Computed properties of Sn4GeSTe4 (R3m)

The starting structure is that of Sn4GeSeTe4 (R3m), with Se replaced by S.

How was it computed?
Structure relaxed by PBE in the program VASP. Relaxed separately: the machine-learned potential PET-OMat-S.

Computing times, on virtual CPUs of a shared server
Method | k-points | One run
PBE (VASP) | 7×7×7 | 3.1 min on 4 CPUs
PET-OMat-S | n/a | under 1 s on 1 CPU
One run is the wall time to compute the 10-atom cell from scratch, at fixed geometry with those k-points, plus any analysis of its bands, orbitals and charges, which differs between methods.

A machine-learned potential finds that this structure, once disturbed, distorts and gains at least 6 meV per atom. Spin-orbit coupling is left out of the properties listed below, though the crystal holds Te. The formation energy's elemental references include the S8 molecule.

Where are the atoms?
data_Sn4GeSTe4
_symmetry_space_group_name_H-M 'R3m'
_symmetry_Int_Tables_number 160
_cell_length_a 4.382
_cell_length_b 4.382
_cell_length_c 55.192
_cell_angle_alpha 90
_cell_angle_beta 90
_cell_angle_gamma 120
loop_
_atom_site_label
_atom_site_fract_x
_atom_site_fract_y
_atom_site_fract_z
S1 0 0 0.7006
Ge1 0 0 0.0027
Sn1 0 0 0.3899
Sn2 0 0 0.7942
Sn3 0 0 0.1984
Sn4 0 0 0.6026
Te1 0 0 0.0966
Te2 0 0 0.5007
Te3 0 0 0.9048
Te4 0 0 0.3094

Ge has 3 S at 3.06 and 3 Te at 2.93 Å.

What does the calculation predict?
Band gap (eV): PBE gives 0.27
Formation energy (eV/atom): PBE gives −0.249, PET-OMat-S gives −0.260
Volume per atom (Å³): PBE gives 30.59, PET-OMat-S gives 30.70
Bulk modulus (GPa): PET-OMat-S gives 28

What is known of its stability?
At 0 K, PET-OMat-S finds no imaginary vibration in a supercell of 40 atoms.